Relaxed structures: MnWN2

In MnWN2, one W atom in 8 was replaced by Cr or Sn. All runs used one cell of 32 atoms, in which the atoms and the lattice relaxed.

Cr substituting for W in MnWN2 (P63/mmc), 1 in 8, spin-polarized, relaxed in PBEsol:
{"group": "P-6m2", "cell": {"a": 5.627, "c": 10.537}, "sites": [["Cr", "1a", 0, 0, 0], ["Mn", "2g", 0, 0, 0.2428], ["Mn", "6n", 0.0019, 0.501, 0.2479], ["N", "2h", "1/3", "2/3", 0.3715], ["N", "2i", "2/3", "1/3", 0.1276], ["N", "6n", 0.1648, 0.3295, 0.1275], ["N", "6n", 0.3328, 0.1664, 0.3717], ["W", "1b", 0, 0, 0.5], ["W", "3j", 0.0006, 0.5003, 0], ["W", "3k", 0.5003, 0.0006, 0.5]]}

Sn substituting for W in MnWN2 (P63/mmc), 1 in 8, spin-polarized, relaxed in PBEsol:
{"group": "P-6m2", "cell": {"a": 5.681, "c": 10.628}, "sites": [["Mn", "2g", 0, 0, 0.2497], ["Mn", "6n", 0.0013, 0.5007, 0.2488], ["N", "2h", "1/3", "2/3", 0.3746], ["N", "2i", "2/3", "1/3", 0.1259], ["N", "6n", 0.1726, 0.3453, 0.1422], ["N", "6n", 0.3326, 0.1663, 0.3737], ["Sn", "1a", 0, 0, 0], ["W", "1b", 0, 0, 0.5], ["W", "3j", 0.5005, 0.0009, 0], ["W", "3k", 0.0007, 0.5004, 0.5]]}
